Relaxed structures: Mg4TeSeS10

Hydrostatic pressure was applied to Mg4TeSeS10. The atoms and the lattice relaxed at each pressure.

Mg4TeSeS10 (P-1), at 1 GPa, relaxed in r2SCAN (VASP):
{"group": "P-1", "cell": {"a": 6.542, "b": 6.767, "c": 8.729, "alpha": 78.46, "beta": 89.38, "gamma": 62.0}, "sites": [["Mg", "2i", 0.3883, 0.2201, 0.3159], ["Mg", "2i", 0.3985, 0.2137, 0.8243], ["S", "2i", 0.0134, 0.5548, 0.5984], ["S", "2i", 0.187, 0.9954, 0.7584], ["S", "2i", 0.2201, 0.187, 0.0711], ["S", "2i", 0.4239, 0.8041, 0.4324], ["S", "2i", 0.4315, 0.5517, 0.0972], ["Se", "1a", 0, 0, 0], ["Te", "1b", 0, 0, 0.5]]}

Mg4TeSeS10 (P-1), at 1 GPa, relaxed in PBEsol (VASP):
{"group": "P-1", "cell": {"a": 6.521, "b": 6.672, "c": 8.709, "alpha": 78.21, "beta": 89.3, "gamma": 61.52}, "sites": [["Mg", "2i", 0.3886, 0.2185, 0.317], ["Mg", "2i", 0.3968, 0.2167, 0.8246], ["S", "2i", 0.0151, 0.5548, 0.5988], ["S", "2i", 0.1866, 0.9968, 0.7584], ["S", "2i", 0.215, 0.1921, 0.071], ["S", "2i", 0.4254, 0.5548, 0.0962], ["S", "2i", 0.4265, 0.7982, 0.4326], ["Se", "1a", 0, 0, 0], ["Te", "1b", 0, 0, 0.5]]}

Mg4TeSeS10 (P-1), at 2 GPa, relaxed in r2SCAN (VASP):
{"group": "P-1", "cell": {"a": 6.515, "b": 6.715, "c": 8.693, "alpha": 78.27, "beta": 89.36, "gamma": 61.83}, "sites": [["Mg", "2i", 0.3886, 0.2204, 0.3154], ["Mg", "2i", 0.3966, 0.2158, 0.8235], ["S", "2i", 0.0133, 0.5549, 0.5988], ["S", "2i", 0.1869, 0.9959, 0.7583], ["S", "2i", 0.218, 0.1895, 0.0708], ["S", "2i", 0.425, 0.8011, 0.4328], ["S", "2i", 0.4303, 0.5525, 0.0973], ["Se", "1a", 0, 0, 0], ["Te", "1b", 0, 0, 0.5]]}

Mg4TeSeS10 (P-1), at 2 GPa, relaxed in PBEsol (VASP):
{"group": "P-1", "cell": {"a": 6.494, "b": 6.625, "c": 8.671, "alpha": 78.02, "beta": 89.28, "gamma": 61.37}, "sites": [["Mg", "2i", 0.389, 0.2187, 0.3168], ["Mg", "2i", 0.3957, 0.2179, 0.8244], ["S", "2i", 0.0151, 0.5546, 0.5994], ["S", "2i", 0.1866, 0.9972, 0.7584], ["S", "2i", 0.2126, 0.195, 0.0708], ["S", "2i", 0.4245, 0.5553, 0.0964], ["S", "2i", 0.4276, 0.7954, 0.4328], ["Se", "1a", 0, 0, 0], ["Te", "1b", 0, 0, 0.5]]}

Mg4TeSeS10 (P-1), at 3 GPa, relaxed in r2SCAN (VASP):
{"group": "P-1", "cell": {"a": 6.49, "b": 6.67, "c": 8.659, "alpha": 78.08, "beta": 89.35, "gamma": 61.68}, "sites": [["Mg", "2i", 0.3889, 0.2208, 0.3151], ["Mg", "2i", 0.395, 0.2174, 0.823], ["S", "2i", 0.0134, 0.5548, 0.5993], ["S", "2i", 0.1868, 0.9964, 0.7583], ["S", "2i", 0.2161, 0.1918, 0.0706], ["S", "2i", 0.4259, 0.7987, 0.4331], ["S", "2i", 0.4294, 0.5532, 0.0974], ["Se", "1a", 0, 0, 0], ["Te", "1b", 0, 0, 0.5]]}

Mg4TeSeS10 (P-1), at 3 GPa, relaxed in PBEsol (VASP):
{"group": "P-1", "cell": {"a": 6.469, "b": 6.582, "c": 8.636, "alpha": 77.86, "beta": 89.27, "gamma": 61.24}, "sites": [["Mg", "2i", 0.3893, 0.2187, 0.3167], ["Mg", "2i", 0.3948, 0.2191, 0.8243], ["S", "2i", 0.0151, 0.5544, 0.5999], ["S", "2i", 0.1867, 0.9976, 0.7584], ["S", "2i", 0.2104, 0.1976, 0.0708], ["S", "2i", 0.4237, 0.5558, 0.0965], ["S", "2i", 0.4285, 0.7927, 0.433], ["Se", "1a", 0, 0, 0], ["Te", "1b", 0, 0, 0.5]]}
